Relaxed structures: Sr2Pt4AgSb3

A uniaxial stress strained Sr2Pt4AgSb3 along [001]. Positive strain is tensile. Indices refer to the conventional cell of the ordered crystal (P-4m2). The atoms and the rest of the lattice relaxed, so that the only stress is the imposed one.

Sr2Pt4AgSb3 (P-4m2), unstable to distortion according to a learned potential, relaxed in r2SCAN (VASP):
{"group": "P-4m2", "cell": {"a": 4.659, "c": 10.491}, "sites": [["Ag", "1c", 0.5, 0.5, 0.5], ["Pt", "1a", 0, 0, 0], ["Pt", "1b", 0.5, 0.5, 0], ["Pt", "2g", 0, 0.5, 0.6282], ["Sb", "1d", 0, 0, 0.5], ["Sb", "2g", 0, 0.5, 0.8738], ["Sr", "2g", 0, 0.5, 0.2515]]}

Sr2Pt4AgSb3 (P-4m2), unstable to distortion according to a learned potential, relaxed in PBEsol (GPAW):
{"group": "P-4m2", "cell": {"a": 4.612, "c": 10.464}, "sites": [["Ag", "1c", 0.5, 0.5, 0.5], ["Pt", "1a", 0, 0, 0], ["Pt", "1b", 0.5, 0.5, 0], ["Pt", "2g", 0, 0.5, 0.6283], ["Sb", "1d", 0, 0, 0.5], ["Sb", "2g", 0, 0.5, 0.873], ["Sr", "2g", 0, 0.5, 0.2523]]}

Sr2Pt4AgSb3 (P-4m2), unstable to distortion according to a learned potential, relaxed in OFR2 (VASP):
{"group": "P-4m2", "cell": {"a": 4.629, "c": 10.44}, "sites": [["Ag", "1c", 0.5, 0.5, 0.5], ["Pt", "1a", 0, 0, 0], ["Pt", "1b", 0.5, 0.5, 0], ["Pt", "2g", 0, 0.5, 0.6276], ["Sb", "1d", 0, 0, 0.5], ["Sb", "2g", 0, 0.5, 0.8733], ["Sr", "2g", 0, 0.5, 0.2518]]}

Sr2Pt4AgSb3 (P-4m2), -1.5% uniaxial strain along [001], relaxed in r2SCAN (VASP):
{"group": "P-4m2", "cell": {"a": 4.692, "c": 10.333}, "sites": [["Ag", "1c", 0.5, 0.5, 0.5], ["Pt", "1a", 0, 0, 0], ["Pt", "1b", 0.5, 0.5, 0], ["Pt", "2g", 0, 0.5, 0.6259], ["Sb", "1d", 0, 0, 0.5], ["Sb", "2g", 0, 0.5, 0.8746], ["Sr", "2g", 0, 0.5, 0.2513]]}

Sr2Pt4AgSb3 (P-4m2), -1.5% uniaxial strain along [001], relaxed in PBEsol (GPAW):
{"group": "P-4m2", "cell": {"a": 4.645, "c": 10.307}, "sites": [["Ag", "1c", 0.5, 0.5, 0.5], ["Pt", "1a", 0, 0, 0], ["Pt", "1b", 0.5, 0.5, 0], ["Pt", "2g", 0, 0.5, 0.6259], ["Sb", "1d", 0, 0, 0.5], ["Sb", "2g", 0, 0.5, 0.8739], ["Sr", "2g", 0, 0.5, 0.2521]]}

Sr2Pt4AgSb3 (P-4m2), -1.5% uniaxial strain along [001], relaxed in OFR2 (VASP):
{"group": "P-4m2", "cell": {"a": 4.663, "c": 10.282}, "sites": [["Ag", "1c", 0.5, 0.5, 0.5], ["Pt", "1a", 0, 0, 0], ["Pt", "1b", 0.5, 0.5, 0], ["Pt", "2g", 0, 0.5, 0.6253], ["Sb", "1d", 0, 0, 0.5], ["Sb", "2g", 0, 0.5, 0.8741], ["Sr", "2g", 0, 0.5, 0.2516]]}

Sr2Pt4AgSb3 (P-4m2), -3% uniaxial strain along [001], relaxed in r2SCAN (VASP):
{"group": "P-4m2", "cell": {"a": 4.724, "c": 10.176}, "sites": [["Ag", "1c", 0.5, 0.5, 0.5], ["Pt", "1a", 0, 0, 0], ["Pt", "1b", 0.5, 0.5, 0], ["Pt", "2g", 0, 0.5, 0.6234], ["Sb", "1d", 0, 0, 0.5], ["Sb", "2g", 0, 0.5, 0.8753], ["Sr", "2g", 0, 0.5, 0.2512]]}

Sr2Pt4AgSb3 (P-4m2), -3% uniaxial strain along [001], relaxed in PBEsol (GPAW):
{"group": "P-4m2", "cell": {"a": 4.679, "c": 10.15}, "sites": [["Ag", "1c", 0.5, 0.5, 0.5], ["Pt", "1a", 0, 0, 0], ["Pt", "1b", 0.5, 0.5, 0], ["Pt", "2g", 0, 0.5, 0.6234], ["Sb", "1d", 0, 0, 0.5], ["Sb", "2g", 0, 0.5, 0.8747], ["Sr", "2g", 0, 0.5, 0.2519]]}

Sr2Pt4AgSb3 (P-4m2), -3% uniaxial strain along [001], relaxed in OFR2 (VASP):
{"group": "P-4m2", "cell": {"a": 4.696, "c": 10.125}, "sites": [["Ag", "1c", 0.5, 0.5, 0.5], ["Pt", "1a", 0, 0, 0], ["Pt", "1b", 0.5, 0.5, 0], ["Pt", "2g", 0, 0.5, 0.6228], ["Sb", "1d", 0, 0, 0.5], ["Sb", "2g", 0, 0.5, 0.8749], ["Sr", "2g", 0, 0.5, 0.2515]]}

Sr2Pt4AgSb3 (P-4m2), -4.5% uniaxial strain along [001], relaxed in r2SCAN (VASP):
{"group": "P-4m2", "cell": {"a": 4.755, "c": 10.018}, "sites": [["Ag", "1c", 0.5, 0.5, 0.5], ["Pt", "1a", 0, 0, 0], ["Pt", "1b", 0.5, 0.5, 0], ["Pt", "2g", 0, 0.5, 0.6208], ["Sb", "1d", 0, 0, 0.5], ["Sb", "2g", 0, 0.5, 0.8758], ["Sr", "2g", 0, 0.5, 0.2511]]}

Sr2Pt4AgSb3 (P-4m2), -4.5% uniaxial strain along [001], relaxed in PBEsol (GPAW):
{"group": "P-4m2", "cell": {"a": 4.711, "c": 9.993}, "sites": [["Ag", "1c", 0.5, 0.5, 0.5], ["Pt", "1a", 0, 0, 0], ["Pt", "1b", 0.5, 0.5, 0], ["Pt", "2g", 0, 0.5, 0.6208], ["Sb", "1d", 0, 0, 0.5], ["Sb", "2g", 0, 0.5, 0.8754], ["Sr", "2g", 0, 0.5, 0.2517]]}

Sr2Pt4AgSb3 (P-4m2), -4.5% uniaxial strain along [001], relaxed in OFR2 (VASP):
{"group": "P-4m2", "cell": {"a": 4.727, "c": 9.968}, "sites": [["Ag", "1c", 0.5, 0.5, 0.5], ["Pt", "1a", 0, 0, 0], ["Pt", "1b", 0.5, 0.5, 0], ["Pt", "2g", 0, 0.5, 0.6202], ["Sb", "1d", 0, 0, 0.5], ["Sb", "2g", 0, 0.5, 0.8755], ["Sr", "2g", 0, 0.5, 0.2512]]}

Sr2Pt4AgSb3 (P-4m2), -4.5% uniaxial strain along [001], other dimensions held, relaxed in r2SCAN (VASP):
{"group": "P-4m2", "cell": {"a": 4.659, "c": 10.018}, "sites": [["Ag", "1c", 0.5, 0.5, 0.5], ["Pt", "1a", 0, 0, 0], ["Pt", "1b", 0.5, 0.5, 0], ["Pt", "2g", 0, 0.5, 0.6231], ["Sb", "1d", 0, 0, 0.5], ["Sb", "2g", 0, 0.5, 0.8746], ["Sr", "2g", 0, 0.5, 0.2516]]}

Sr2Pt4AgSb3 (P-4m2), -4.5% uniaxial strain along [001], other dimensions held, relaxed in PBEsol (GPAW):
{"group": "P-4m2", "cell": {"a": 4.612, "c": 9.993}, "sites": [["Ag", "1c", 0.5, 0.5, 0.5], ["Pt", "1a", 0, 0, 0], ["Pt", "1b", 0.5, 0.5, 0], ["Pt", "2g", 0, 0.5, 0.6232], ["Sb", "1d", 0, 0, 0.5], ["Sb", "2g", 0, 0.5, 0.8739], ["Sr", "2g", 0, 0.5, 0.2521]]}

Sr2Pt4AgSb3 (P-4m2), -4.5% uniaxial strain along [001], other dimensions held, relaxed in OFR2 (VASP):
{"group": "P-4m2", "cell": {"a": 4.63, "c": 9.968}, "sites": [["Ag", "1c", 0.5, 0.5, 0.5], ["Pt", "1a", 0, 0, 0], ["Pt", "1b", 0.5, 0.5, 0], ["Pt", "2g", 0, 0.5, 0.6226], ["Sb", "1d", 0, 0, 0.5], ["Sb", "2g", 0, 0.5, 0.8741], ["Sr", "2g", 0, 0.5, 0.2517]]}
